Relaxed structures: YMn2Si2

Films of YMn2Si2 with (100) faces were cut to different thicknesses. Each has the bulk's composition, and bare surfaces. The in-plane lattice was held at the bulk's, and all atoms relaxed.

The (100) surface of YMn2Si2 (I4/mmm), 3.8 Å film, spin-polarized, relaxed in PBEsol:
10
Lattice="3.8436 0 0 0 10.2327 0 0 0 14.9218" pbc="T T F"
Si 1.922 1.264 6.267
Si 1.922 8.969 6.267
Mn 0 2.546 6.609
Mn 0 7.687 6.609
Y 1.922 5.116 6.894
Y 0 0 8.028
Mn 1.922 2.571 8.312
Mn 1.922 7.662 8.312
Si 0 3.853 8.654
Si 0 6.38 8.654

The (100) surface of YMn2Si2 (I4/mmm), 5.8 Å film, spin-polarized, relaxed in PBEsol:
15
Lattice="3.8436 0 0 0 10.2327 0 0 0 16.8437" pbc="T T F"
Si 1.922 1.22 6.491
Si 1.922 9.013 6.491
Mn 0 2.533 6.615
Y 1.922 5.116 6.571
Mn 0 7.699 6.615
Y 0 0 8.422
Mn 1.922 2.597 8.422
Si 0 3.938 8.422
Si 0 6.295 8.422
Mn 1.922 7.636 8.422
Mn 0 2.533 10.229
Mn 0 7.699 10.229
Y 1.922 5.116 10.272
Si 1.922 1.22 10.353
Si 1.922 9.013 10.353

The (100) surface of YMn2Si2 (I4/mmm), 7.7 Å film, spin-polarized, relaxed in PBEsol:
20
Lattice="3.8436 0 0 0 10.2327 0 0 0 18.7655" pbc="T T F"
Si 1.922 1.245 6.443
Si 1.922 8.988 6.443
Mn 0 2.561 6.623
Mn 0 7.671 6.623
Y 1.922 5.116 6.674
Y 0 0 8.326
Mn 1.922 2.598 8.407
Mn 1.922 7.634 8.407
Si 0 3.913 8.529
Si 0 6.319 8.529
Si 1.922 1.203 10.237
Si 1.922 9.03 10.237
Mn 0 2.518 10.358
Y 1.922 5.116 10.44
Mn 0 7.715 10.358
Y 0 0 12.092
Mn 1.922 2.555 12.143
Mn 1.922 7.678 12.143
Si 0 3.872 12.323
Si 0 6.361 12.323
